Relaxed structures: Sr2HfZrO6

Biaxial strain was applied to Sr2HfZrO6 in the (001) plane. Positive strain is tensile. The atoms and the rest of the lattice relaxed, so that the only stress is the imposed one.

Sr2HfZrO6 (I4/m), -0.5% biaxial strain in the (001) plane, relaxed in PBE (VASP):
{"group": "I4/m", "cell": {"a": 5.768, "c": 8.386}, "sites": [["Hf", "2b", 0, 0, 0.5], ["O", "4e", 0, 0, 0.2512], ["O", "8h", 0.1925, 0.3051, 0.5], ["Sr", "4d", 0, 0.5, 0.25], ["Zr", "2a", 0, 0, 0]]}

Sr2HfZrO6 (I4/m), -1% biaxial strain in the (001) plane, relaxed in PBE (VASP):
{"group": "I4/m", "cell": {"a": 5.739, "c": 8.409}, "sites": [["Hf", "2b", 0, 0, 0.5], ["O", "4e", 0, 0, 0.2512], ["O", "8h", 0.1908, 0.3069, 0.5], ["Sr", "4d", 0, 0.5, 0.25], ["Zr", "2a", 0, 0, 0]]}

Sr2HfZrO6 (I4/m), -1.5% biaxial strain in the (001) plane, relaxed in PBE (VASP):
{"group": "I4/m", "cell": {"a": 5.71, "c": 8.433}, "sites": [["Hf", "2b", 0, 0, 0.5], ["O", "4e", 0, 0, 0.2513], ["O", "8h", 0.1892, 0.3086, 0.5], ["Sr", "4d", 0, 0.5, 0.25], ["Zr", "2a", 0, 0, 0]]}

Sr2HfZrO6 (I4/m), -1.5% biaxial strain in the (001) plane, other dimensions held, relaxed in PBE (VASP):
{"group": "I4/m", "cell": {"a": 5.71, "c": 8.364}, "sites": [["Hf", "2b", 0, 0, 0.5], ["O", "4e", 0, 0, 0.2512], ["O", "8h", 0.1895, 0.3083, 0.5], ["Sr", "4d", 0, 0.5, 0.25], ["Zr", "2a", 0, 0, 0]]}
